Relaxed structures: AgCl

Shear strain was applied to AgCl between [001] and [110]. The strain is the decrease of the right angle between them, in hundredths of a radian. Only the atoms relaxed in the strained cells.

AgCl (Fm-3m), relaxed in PBE (ABINIT):
{"group": "Fm-3m", "cell": {"a": 5.617}, "sites": [["Ag", "4a", 0, 0, 0], ["Cl", "4b", 0, 0, 0.5]]}

AgCl (Fm-3m), relaxed in PBE+D3 (VASP):
{"group": "Fm-3m", "cell": {"a": 5.522}, "sites": [["Ag", "4a", 0, 0, 0], ["Cl", "4b", 0, 0, 0.5]]}

AgCl (Fm-3m), +1.5% shear strain between [001] and [110], relaxed in PBE (ABINIT):
{"group": "C2/m", "cell": {"a": 6.831, "b": 3.972, "c": 3.972, "beta": 124.69}, "sites": [["Ag", "2a", 0, 0, 0], ["Cl", "2d", 0, 0.5, 0.5]]}

AgCl (Fm-3m), +3% shear strain between [001] and [110], relaxed in PBE (ABINIT):
{"group": "C2/m", "cell": {"a": 6.782, "b": 3.972, "c": 3.972, "beta": 124.11}, "sites": [["Ag", "2a", 0, 0, 0], ["Cl", "2d", 0, 0.5, 0.5]]}

AgCl (Fm-3m), +4.5% shear strain between [001] and [110], relaxed in PBE (ABINIT):
{"group": "C2/m", "cell": {"a": 6.733, "b": 3.972, "c": 3.973, "beta": 123.54}, "sites": [["Ag", "2a", 0, 0, 0], ["Cl", "2d", 0, 0.5, 0.5]]}

AgCl (Fm-3m), +4.5% shear strain between [001] and [110], relaxed in PBE+D3 (VASP):
{"group": "C2/m", "cell": {"a": 6.621, "b": 3.905, "c": 3.906, "beta": 123.54}, "sites": [["Ag", "2a", 0, 0, 0], ["Cl", "2d", 0, 0.5, 0.5]]}

AgCl (Fm-3m), +4.5% shear strain between [001] and [110], relaxed in r2SCAN+rVV10 (VASP):
{"group": "C2/m", "cell": {"a": 6.594, "b": 3.89, "c": 3.891, "beta": 123.54}, "sites": [["Ag", "2a", 0, 0, 0], ["Cl", "2d", 0, 0.5, 0.5]]}
